MgZnGeSiAs4 (I-4)

This crystal was built from Zn2GeSiAs4 (I-4) by replacing 50% of the Zn by Mg in an ordered pattern.

Structure relaxed by PBEsol in the program VASP. Relaxed separately: the hybrid HSE06 (VASP), the machine-learned potential MACE-MPA-0+D3(BJ) and MS1 (VASP).

Computing times, on virtual CPUs of a shared Intel Xeon server
Method | k-points | One run
PBEsol (VASP) | 7×7×7 | not given
MS1 (VASP) | 7×7×7 | not given
r2SCAN (GPAW) | 7×7×7 | 4.2 min on 8 CPUs
r2SCANh (VASP) | 3×3×3 | not given
HSE06 (VASP) | 3×3×3 | not given
MACE-MPA-0+D3(BJ) | n/a | under 1 s on 1 CPU
One run is the wall time to compute the 8-atom cell from scratch, at fixed geometry with those k-points, plus any analysis of its bands, orbitals and charges, which differs between methods. Semilocal runs correct the energies, forces and stresses of r2SCANh (VASP) and HSE06 (VASP) for a coarse k-mesh, and a single run's time leaves them out.

MS1 is a meta-GGA “made simple”, with one fitted parameter. MS1 typically makes a semiconductor's gap 0.6 eV too narrow. The HSE06 k-mesh is coarse, which can put its gap about 0.05 eV off.

The crystal is tetragonal, I-4 (No. 82), with a = 5.755 Å, c = 11.105 Å. Its sites are Si 2c (0, 1/2, 1/4); Mg 2a (0, 0, 0); Zn 2d (1/2, 0, 1/4); Ge 2b (0, 0, 1/2); As 8g (0.233, 0.247, 0.3684). Mg has 4 As at 2.57 Å; Zn has 4 As at 2.47 Å; Si has 4 As at 2.37 Å.

Property | Method and value
Band gap (eV) | PBEsol gives 0.83, HSE06 gives 1.73, MS1 gives 1.31
Formation energy (eV/atom) | PBEsol gives −0.189, HSE06 gives −0.317, MACE-MPA-0+D3(BJ) gives −0.184, MS1 gives −0.250
Volume per atom (Å³) | PBEsol gives 22.98, HSE06 gives 23.09, MACE-MPA-0+D3(BJ) gives 23.01, MS1 gives 23.30
Bulk modulus (GPa) | PBEsol gives 65, MACE-MPA-0+D3(BJ) gives 70
Harmonic-mean electron mass (m_e) | PBEsol gives 0.067, HSE06 gives 0.102, MS1 gives 0.096
Harmonic-mean hole mass (m_e) | PBEsol gives 0.16, HSE06 gives 0.22, MS1 gives 0.21
Shear modulus (GPa) | PBEsol gives 32, MACE-MPA-0+D3(BJ) gives 24
Debye temperature from elasticity (K) | PBEsol gives 314, MACE-MPA-0+D3(BJ) gives 272

In PBEsol the gap is direct; the valence edge is mainly As p.

At 0 K, PBEsol finds no imaginary vibration at the zone centre. Its PBEsol energy of mixing from Zn2GeSiAs4 and Mg2GeSiAs4 in the I-4 structure is +15 meV/atom.